Relaxed structures: ZnZrF6

The amount of O in ZnZrF6 was varied, by putting it in place of one F atom in cells of 32 and 8 atoms. In each cell the atoms and the lattice relaxed.

ZnZrF6 (Fm-3m), relaxed in r2SCAN (our DFT code):
{"group": "Fm-3m", "cell": {"a": 8.054}, "sites": [["F", "24e", 0, 0, 0.2498], ["Zn", "4b", 0, 0, 0.5], ["Zr", "4a", 0, 0, 0]]}

ZnZrF6 (Fm-3m), relaxed in revPBE (ABINIT):
{"group": "Fm-3m", "cell": {"a": 8.223}, "sites": [["F", "24e", 0, 0, 0.2473], ["Zn", "4b", 0, 0, 0.5], ["Zr", "4a", 0, 0, 0]]}

O substituting for F in ZnZrF6 (Fm-3m), 4.17% O, spin-polarized, relaxed in r2SCAN (our DFT code):
{"group": "P4mm", "cell": {"a": 8.068, "c": 8.059}, "sites": [["F", "1a", 0, 0, 0.2484], ["F", "1a", 0, 0, 0.7491], ["F", "1b", 0.5, 0.5, 0.2591], ["F", "2c", 0, 0.5, 0.2486], ["F", "2c", 0, 0.5, 0.749], ["F", "4e", 0, 0.2497, 0.9986], ["F", "4e", 0, 0.2502, 0.4991], ["F", "4f", 0.2484, 0.5, 0.4972], ["F", "4f", 0.2505, 0.5, 0.0018], ["O", "1b", 0.5, 0.5, 0.7502], ["Zn", "1a", 0, 0, 0.4988], ["Zn", "1b", 0.5, 0.5, 0.5093], ["Zn", "2c", 0, 0.5, 0.9987], ["Zr", "1a", 0, 0, 0.9987], ["Zr", "1b", 0.5, 0.5, 0.0099], ["Zr", "2c", 0, 0.5, 0.4986]]}

O substituting for F in ZnZrF6 (Fm-3m), 4.17% O, spin-polarized, relaxed in PBE (our DFT code):
{"group": "P4mm", "cell": {"a": 8.169, "c": 8.146}, "sites": [["F", "1a", 0, 0, 0.247], ["F", "1a", 0, 0, 0.7504], ["F", "1b", 0.5, 0.5, 0.2579], ["F", "2c", 0, 0.5, 0.2497], ["F", "2c", 0, 0.5, 0.7477], ["F", "4e", 0, 0.248, 0.9986], ["F", "4e", 0, 0.2519, 0.4989], ["F", "4f", 0.2466, 0.5, 0.4977], ["F", "4f", 0.2522, 0.5, 0.0013], ["O", "1b", 0.5, 0.5, 0.7515], ["Zn", "1a", 0, 0, 0.4987], ["Zn", "1b", 0.5, 0.5, 0.5107], ["Zn", "2c", 0, 0.5, 0.9987], ["Zr", "1a", 0, 0, 0.9987], ["Zr", "1b", 0.5, 0.5, 0.0097], ["Zr", "2c", 0, 0.5, 0.4986]]}

O substituting for F in ZnZrF6 (Fm-3m), 16.7% O, spin-polarized, relaxed in r2SCAN (our DFT code):
8
Lattice="0 4.0568 4.0568 4.0271 0 4.0568 4.0271 4.0568 0" pbc="T T T"
F 4.055 4.057 2.01
F 4.055 2.01 4.057
O 2.046 4.057 4.057
Zn 3.985 4.057 4.057
F 5.987 4.057 4.057
Zr 8.006 4.057 4.057
F 4.055 6.104 4.057
F 4.055 4.057 6.104

O substituting for F in ZnZrF6 (Fm-3m), 16.7% O, spin-polarized, relaxed in PBE (our DFT code):
8
Lattice="0 4.1177 4.1177 4.0534 0 4.1177 4.0534 4.1177 0" pbc="T T T"
F 4.082 4.118 2.021
F 4.082 2.021 4.118
O 2.056 4.118 4.118
Zn 4.004 4.118 4.118
F 6.029 4.118 4.118
Zr 8.062 4.118 4.118
F 4.082 6.214 4.118
F 4.082 4.118 6.214

O substituting for F in ZnZrF6 (Fm-3m), 16.7% O, spin-polarized, relaxed in revPBE (ABINIT):
8
Lattice="0 4.1613 4.1613 4.0823 0 4.1613 4.0823 4.1613 0" pbc="T T T"
F 4.106 4.161 2.029
F 4.106 2.029 4.161
O 2.074 4.161 4.161
Zn 4.04 4.161 4.161
F 6.077 4.161 4.161
Zr 8.124 4.161 4.161
F 4.106 6.294 4.161
F 4.106 4.161 6.294
